Relaxed structures: ZnAl2SnAs4

In ZnAl2SnAs4, every As atom was replaced by P, Sb or Bi. Each began in the structure of ZnAl2SnAs4, and the atoms and the lattice relaxed within its symmetry.

ZnAl2SnAs4 (I-42m), relaxed in r2SCAN+SOC (our DFT code):
{"group": "I-42m", "cell": {"a": 5.772, "c": 11.538}, "sites": [["Al", "4d", 0, 0.5, 0.25], ["As", "8i", 0.2384, 0.2384, 0.87], ["Sn", "2b", 0, 0, 0.5], ["Zn", "2a", 0, 0, 0]]}

ZnAl2SnAs4 (I-42m), relaxed in LDA (SIESTA):
{"group": "I-42m", "cell": {"a": 5.733, "c": 11.451}, "sites": [["Al", "4d", 0, 0.5, 0.25], ["As", "8i", 0.2366, 0.2366, 0.8699], ["Sn", "2b", 0, 0, 0.5], ["Zn", "2a", 0, 0, 0]]}

ZnAl2SnP4 (I-42m), relaxed in PBEsol (our DFT code):
{"group": "I-42m", "cell": {"a": 5.549, "c": 11.079}, "sites": [["Al", "4d", 0, 0.5, 0.25], ["P", "8i", 0.2379, 0.2379, 0.8704], ["Sn", "2b", 0, 0, 0.5], ["Zn", "2a", 0, 0, 0]]}

ZnAl2SnP4 (I-42m), relaxed in r2SCAN+SOC (our DFT code):
{"group": "I-42m", "cell": {"a": 5.565, "c": 11.114}, "sites": [["Al", "4d", 0, 0.5, 0.25], ["P", "8i", 0.2393, 0.2393, 0.87], ["Sn", "2b", 0, 0, 0.5], ["Zn", "2a", 0, 0, 0]]}

ZnAl2SnP4 (I-42m), relaxed in HSE06 (our DFT code):
{"group": "I-42m", "cell": {"a": 5.571, "c": 11.127}, "sites": [["Al", "4d", 0, 0.5, 0.25], ["P", "8i", 0.241, 0.241, 0.8697], ["Sn", "2b", 0, 0, 0.5], ["Zn", "2a", 0, 0, 0]]}

ZnAl2SnSb4 (I-42m), relaxed in PBEsol (our DFT code):
{"group": "I-42m", "cell": {"a": 6.219, "c": 12.443}, "sites": [["Al", "4d", 0, 0.5, 0.25], ["Sb", "8i", 0.2361, 0.2361, 0.8718], ["Sn", "2b", 0, 0, 0.5], ["Zn", "2a", 0, 0, 0]]}

ZnAl2SnSb4 (I-42m), relaxed in r2SCAN+SOC (our DFT code):
{"group": "I-42m", "cell": {"a": 6.247, "c": 12.497}, "sites": [["Al", "4d", 0, 0.5, 0.25], ["Sb", "8i", 0.2371, 0.2371, 0.8715], ["Sn", "2b", 0, 0, 0.5], ["Zn", "2a", 0, 0, 0]]}

ZnAl2SnSb4 (I-42m), relaxed in HSE06 (our DFT code):
{"group": "I-42m", "cell": {"a": 6.247, "c": 12.499}, "sites": [["Al", "4d", 0, 0.5, 0.25], ["Sb", "8i", 0.2387, 0.2387, 0.8713], ["Sn", "2b", 0, 0, 0.5], ["Zn", "2a", 0, 0, 0]]}

ZnAl2SnBi4 (I-42m), relaxed in PBEsol (our DFT code):
{"group": "I-42m", "cell": {"a": 6.411, "c": 12.883}, "sites": [["Al", "4d", 0, 0.5, 0.25], ["Bi", "8i", 0.2353, 0.2353, 0.8717], ["Sn", "2b", 0, 0, 0.5], ["Zn", "2a", 0, 0, 0]]}

ZnAl2SnBi4 (I-42m), relaxed in r2SCAN+SOC (our DFT code):
{"group": "I-42m", "cell": {"a": 6.451, "c": 12.964}, "sites": [["Al", "4d", 0, 0.5, 0.25], ["Bi", "8i", 0.2353, 0.2353, 0.8712], ["Sn", "2b", 0, 0, 0.5], ["Zn", "2a", 0, 0, 0]]}

ZnAl2SnBi4 (I-42m), relaxed in HSE06 (our DFT code):
{"group": "I-42m", "cell": {"a": 6.436, "c": 12.912}, "sites": [["Al", "4d", 0, 0.5, 0.25], ["Bi", "8i", 0.2377, 0.2377, 0.8711], ["Sn", "2b", 0, 0, 0.5], ["Zn", "2a", 0, 0, 0]]}

ZnAl2SnBi4 (I-42m), relaxed in LDA (SIESTA):
{"group": "I-42m", "cell": {"a": 6.366, "c": 12.782}, "sites": [["Al", "4d", 0, 0.5, 0.25], ["Bi", "8i", 0.2345, 0.2345, 0.8715], ["Sn", "2b", 0, 0, 0.5], ["Zn", "2a", 0, 0, 0]]}

ZnAl2SnP4 (I-42m), held on the lattice of ZnAl2SnAs4, relaxed in r2SCAN (our DFT code):
{"group": "I-42m", "cell": {"a": 5.773, "c": 11.539}, "sites": [["Al", "4d", 0, 0.5, 0.25], ["P", "8i", 0.2416, 0.2416, 0.8698], ["Sn", "2b", 0, 0, 0.5], ["Zn", "2a", 0, 0, 0]]}

ZnAl2SnP4 (I-42m), held on the lattice of ZnAl2SnAs4, relaxed in PBEsol (our DFT code):
{"group": "I-42m", "cell": {"a": 5.76, "c": 11.513}, "sites": [["Al", "4d", 0, 0.5, 0.25], ["P", "8i", 0.2402, 0.2402, 0.8703], ["Sn", "2b", 0, 0, 0.5], ["Zn", "2a", 0, 0, 0]]}

ZnAl2SnP4 (I-42m), held on the lattice of ZnAl2SnAs4, relaxed in r2SCAN+SOC (our DFT code):
{"group": "I-42m", "cell": {"a": 5.772, "c": 11.537}, "sites": [["Al", "4d", 0, 0.5, 0.25], ["P", "8i", 0.2416, 0.2416, 0.8698], ["Sn", "2b", 0, 0, 0.5], ["Zn", "2a", 0, 0, 0]]}

ZnAl2SnP4 (I-42m), held on the lattice of ZnAl2SnAs4, relaxed in HSE06 (our DFT code):
{"group": "I-42m", "cell": {"a": 5.783, "c": 11.559}, "sites": [["Al", "4d", 0, 0.5, 0.25], ["P", "8i", 0.2437, 0.2437, 0.8695], ["Sn", "2b", 0, 0, 0.5], ["Zn", "2a", 0, 0, 0]]}
